Monoclinic MgMoO4 from first principles

This crystal was built from HgMoO4 (C2/c) by replacing Hg by Mg.

Method
HSE06: hybrid DFT (our DFT code), gave the structure
r2SCAN: meta-GGA DFT (our DFT code), relaxed for itself
PET-OMat-S: machine-learned potential, relaxed for itself
r2SCAN+D3(BJ): meta-GGA DFT (our DFT code), relaxed for itself

Computing times, on virtual CPUs of a shared Intel Xeon server
Method | k-points | One run
HSE06 (our DFT code) | 5×5×6 | 1.9 min on 2 CPUs
HSE06 (VASP) | 3×3×3 | not given
r2SCAN (our DFT code) | 5×5×6 | 52 s on 1 CPU
r2SCAN+D3(BJ) (our DFT code) | 5×5×6 | 45 s on 1 CPU
HISS (our DFT code) | 3×3×3 | 64 s on 1 CPU
HSE06+BSE (VASP) | 5×5×6 | not given
PET-OMat-S | n/a | under 1 s on 1 CPU
One run is the wall time to compute the 12-atom cell from scratch, at fixed geometry with those k-points, plus any analysis of its bands, orbitals and charges, which differs between methods. Semilocal runs correct the energies, forces and stresses of HSE06 (VASP) and HISS (our DFT code) for a coarse k-mesh, and a single run's time leaves them out. The time of a method with +BSE in its name includes its semilocal bands and screening, but not the run whose gap it borrows.

A machine-learned potential finds that this structure, once disturbed, distorts and gains at least 40 meV per atom.

Properties
Property | Method and value
Band gap (eV) | HSE06 gives 4.49, r2SCAN gives 3.26, r2SCAN+D3(BJ) gives 3.23
Formation energy (eV/atom) | HSE06 gives −2.210, r2SCAN gives −2.407, r2SCAN+D3(BJ) gives −2.422
Volume per atom (Å³) | HSE06 gives 11.50, r2SCAN gives 11.34, PET-OMat-S gives 11.87, r2SCAN+D3(BJ) gives 11.13
Harmonic-mean hole mass (m_e) | r2SCAN gives 2.79, r2SCAN+D3(BJ) gives 2.85
Highest TO phonon at Γ (cm⁻¹) | PET-OMat-S gives 812

In HSE06 the gap is indirect. Excitons were added by the Bethe-Salpeter equation (HSE06+BSE, in VASP), on r2SCAN bands moved rigidly to the gap of HSE06. In tests, such excitons' binding energies lay 10 to 90% above those of published calculations. The ions are held still. In a polar crystal their screening weakens the real binding, at times severalfold if it is well under 1 eV. The equation's k-mesh and limited bands can put its refractive index 5% off, or 10% near the absorption edge. HSE06's gap is often 1 to 3 eV too narrow in a wide-gap crystal, and about 1 eV in a thin film, which puts the excitons too low by as much, and an index up to 15% too high. In HSE06+BSE, the lowest direct exciton's binding energy is 1.28 eV, the lowest bright exciton's energy is 3.35 eV and the mean refractive index at 589 nm is 2.19. The binding energy counts from the smallest direct gap, and that exciton is dark or weak.

Stability
At 0 K, PBEsol in our DFT code finds it unstable against strain.

Structure
{"space_group": "C2/c (No. 15)", "abc_angstrom": [10.737, 5.841, 4.798], "angles": [90, 113.46, 90], "sites": [["O", "8f", 0.1059, 0.0975, 0.6488], ["O", "8f", 0.1204, 0.3651, 0.1971], ["Mo", "4e", 0, 0.1908, 0.25], ["Mg", "4c", 0.25, 0.25, 0]]}

Mg has 4 O at 1.99 to 2.08 Å; Mo has 6 O at 1.74 to 2.19 Å.